Relaxed structures: PtNiAl2

Films of PtNiAl2 with (110) faces were cut to different thicknesses. Each has the bulk's composition, and bare surfaces. Indices refer to the conventional cell of the ordered crystal (P4/mmm). The in-plane lattice was held at the bulk's, and all atoms relaxed.

The (110) surface of PtNiAl2 (P4/mmm), 4.2 Å film, relaxed in PBEsol (VASP):
8
Lattice="5.9081 0 0 0 4.2009 0 0 0 15.1007" pbc="T T F"
Pt 2.954 0.001 6.49
Al 1.441 2.101 6.48
Al 4.467 2.101 6.48
Ni 0 0.001 6.645
Ni 0 2.101 8.456
Al 1.441 0.001 8.62
Al 4.467 0.001 8.62
Pt 2.954 2.101 8.611

The (110) surface of PtNiAl2 (P4/mmm), 6.3 Å film, relaxed in PBEsol (VASP):
12
Lattice="5.9081 0 0 0 4.2009 0 0 0 17.2013" pbc="T T F"
Al 1.407 2.102 6.428
Al 4.501 2.102 6.428
Ni 0 0.001 6.649
Pt 2.954 0.001 6.584
Al 1.395 0.001 8.601
Al 4.513 0.001 8.601
Ni 0 2.102 8.601
Pt 2.954 2.102 8.601
Ni 0 0.001 10.552
Pt 2.954 0.001 10.617
Al 1.407 2.101 10.773
Al 4.501 2.101 10.773

The (110) surface of PtNiAl2 (P4/mmm), 8.4 Å film, relaxed in PBEsol (VASP):
16
Lattice="5.9081 0 0 0 4.2009 0 0 0 19.302" pbc="T T F"
Al 1.421 2.102 6.428
Al 4.487 2.102 6.428
Ni 0 0.001 6.627
Pt 2.954 0.001 6.595
Al 1.379 0.001 8.575
Al 4.529 0.001 8.575
Ni 0 2.102 8.632
Pt 2.954 2.102 8.662
Pt 2.954 0.001 10.64
Ni 0 0.001 10.67
Al 1.379 2.102 10.727
Al 4.529 2.102 10.727
Ni 0 2.102 12.675
Pt 2.954 2.102 12.707
Al 1.421 0.001 12.874
Al 4.487 0.001 12.874

The (110) surface of PtNiAl2 (P4/mmm), 10.5 Å film, relaxed in PBEsol (VASP):
20
Lattice="5.9081 0 0 0 4.2009 0 0 0 21.4027" pbc="T T F"
Al 1.416 2.103 6.429
Al 4.492 2.103 6.429
Ni 0 0.002 6.627
Pt 2.954 0.002 6.606
Al 1.374 0.002 8.584
Al 4.534 0.002 8.584
Ni 0 2.103 8.61
Pt 2.954 2.103 8.68
Ni 0 0.002 10.701
Pt 2.954 0.002 10.701
Al 1.347 2.102 10.701
Al 4.561 2.102 10.701
Pt 2.954 2.102 12.723
Al 1.374 0.001 12.819
Al 4.534 0.001 12.819
Ni 0 2.102 12.793
Ni 0 0.001 14.776
Pt 2.954 0.001 14.797
Al 1.416 2.102 14.973
Al 4.492 2.102 14.973
